Relaxed structures: Fe2Co

Biaxial strain was applied to Fe2Co in the (010) plane. Positive strain is tensile. Indices refer to the conventional cell of the ordered crystal (Fmmm). On the cubic axes of the simpler crystal in which Fe and Co aren't told apart, (010) is of the type {110}. The atoms and the rest of the lattice relaxed, so that the only stress is the imposed one.

Fe2Co (Fmmm), -1.5% biaxial strain in the (010) plane, spin-polarized, relaxed in PBEsol (VASP):
{"group": "Fmmm", "cell": {"a": 2.748, "b": 4.01, "c": 11.693}, "sites": [["Co", "4b", 0, 0, 0.5], ["Fe", "8i", 0, 0, 0.166]]}

Fe2Co (Fmmm), -0.75% biaxial strain in the (010) plane, spin-polarized, relaxed in PBEsol (VASP):
{"group": "Fmmm", "cell": {"a": 2.768, "b": 3.989, "c": 11.782}, "sites": [["Co", "4b", 0, 0, 0.5], ["Fe", "8i", 0, 0, 0.166]]}

Fe2Co (Fmmm), +0.75% biaxial strain in the (010) plane, spin-polarized, relaxed in PBEsol (VASP):
{"group": "Fmmm", "cell": {"a": 2.81, "b": 3.945, "c": 11.96}, "sites": [["Co", "4b", 0, 0, 0.5], ["Fe", "8i", 0, 0, 0.1659]]}

Fe2Co (Fmmm), +1.5% biaxial strain in the (010) plane, spin-polarized, relaxed in PBEsol (VASP):
{"group": "Fmmm", "cell": {"a": 2.831, "b": 3.923, "c": 12.05}, "sites": [["Co", "4b", 0, 0, 0.5], ["Fe", "8i", 0, 0, 0.1659]]}

Fe2Co (Fmmm), +1.5% biaxial strain in the (010) plane, other dimensions held, spin-polarized, relaxed in PBEsol (VASP):
{"group": "Fmmm", "cell": {"a": 2.831, "b": 3.967, "c": 12.05}, "sites": [["Co", "4b", 0, 0, 0.5], ["Fe", "8i", 0, 0, 0.1658]]}
